Ir4Cd (R-3m)

The starting structure is that of Pt4Hg (R-3m), with Hg replaced by Cd and Pt replaced by Ir.

VASP relaxed the cell in r2SCAN, with PBE PAW potentials (Cd, Ir), a 450 eV cutoff, Gaussian smearing of 0.1 eV. A copy was also relaxed with the machine-learned potential PET-OMAD-S.

Computing times, on virtual CPUs of a shared Intel Xeon server
Method | k-points | One run
r2SCAN (VASP) | 17×17×17 | 4.2 min on 4 CPUs
PET-OMAD-S | n/a | under 1 s on 1 CPU
One run is the wall time to compute the 5-atom cell from scratch, at fixed geometry with those k-points, plus any analysis of its bands, orbitals and charges, which differs between methods.

The density of states is a broadened average over interpolated bands, and can be 20% or more from the value at the Fermi level itself.

data_Ir4Cd
_symmetry_space_group_name_H-M 'R-3m'
_symmetry_Int_Tables_number 166
_cell_length_a 2.764
_cell_length_b 2.764
_cell_length_c 34.222
_cell_angle_alpha 90
_cell_angle_beta 90
_cell_angle_gamma 120
loop_
_atom_site_label
_atom_site_fract_x
_atom_site_fract_y
_atom_site_fract_z
Cd1 0 0 0
Ir1 0 0 0.4042
Ir2 0 0 0.1989

Property | r2SCAN | PET-OMAD-S
Formation energy (eV/atom) | 0.108 | 0.115
Volume per atom (Å³) | 15.10 | 14.80
Bulk modulus (GPa) | n/a | 272
Density of states at E_F (states/eV per atom) | 0.88 | n/a

It has no band gap in r2SCAN, and the states at the Fermi level are mainly Ir d.

At 0 K, PET-OMAD-S finds no imaginary vibration in a supercell of 80 atoms. In r2SCAN it is unstable against its elements.